Tetragonal K2Mg2PBi from first principles

The starting structure is a calculated one from the Open Quantum Materials Database.

How was it computed?
Structure relaxed by r2SCAN in the program VASP. Also run on that structure: the hybrid HSE06 (VASP).

Computing times, on virtual CPUs of a shared Intel Xeon server
Method | k-points | One run
r2SCAN (VASP) | 5×5×3 | 69 s on 1 CPU
r2SCAN+D4 (VASP) | 5×5×3 | 68 s on 1 CPU
B3PW91 (VASP) | 3×3×2 | 92 s on 1 CPU
HSE06 (VASP) | 3×3×2 | 1.9 min on 1 CPU
One run is the wall time to compute the 6-atom cell from scratch, at fixed geometry with those k-points, plus any analysis of its bands, orbitals and charges, which differs between methods.

Spin-orbit coupling is left out of the properties listed below, though the crystal holds Bi. The formation energy's elemental references include orthorhombic P. For the thermal conductivity, force constants were fitted to randomly displaced supercells, with k-meshes of their own, for the phonons' Boltzmann equation with three-phonon, four-phonon and isotope scattering. The crystal is perfect, ordered and at its 0 K volume, and conduction and scattering by electrons are left out. With r2SCAN or PBEsol, half of about 90 measured crystals came within a fifth and nine in ten within a factor of 2, not counting the softest and most anharmonic, for which no value is given. Where no program gave Born charges under r2SCAN, PBEsol's were used, which in eleven tests changed a value by up to 4%. A random alloy can conduct several times less than an ordered one, and tens of times less if its masses differ widely. A learned potential lacks long-range dipole forces, and is typically 10 to 25% from DFT.

Where are the atoms?
The crystal is tetragonal (P4mm). Its primitive cell in extended XYZ format, in Å:
6
Lattice="4.6622 0 0 0 4.6622 0 0 0 8.0276" pbc="T T T"
Mg 2.331 0 5.383
Mg 0 2.331 5.383
P 2.331 2.331 6.735
K 0 0 0.013
K 2.331 2.331 2.316
Bi 0 0 3.624

What does the calculation predict?
Property | Method and value
Band gap (eV) | r2SCAN gives 1.21, HSE06 gives 1.34
Formation energy (eV/atom) | r2SCAN gives −0.672
Volume per atom (Å³) | r2SCAN gives 29.08
Mean lattice thermal conductivity at 300 K (W/(m K)) | r2SCAN gives 2.35

In r2SCAN the gap is nearly direct; the valence edge is mainly Bi p. All-electron PBEsol in the program FLEUR disagrees on the band gap, giving 0.66 eV. vdW-DF3-opt1 typically makes a semiconductor's gap 1.2 eV too narrow. VdW-DF3-opt1 in the program Quantum ESPRESSO disagrees on the band gap, giving 0.67 eV.

What is known of its stability?
At 0 K, r2SCAN finds no imaginary vibration at the zone centre.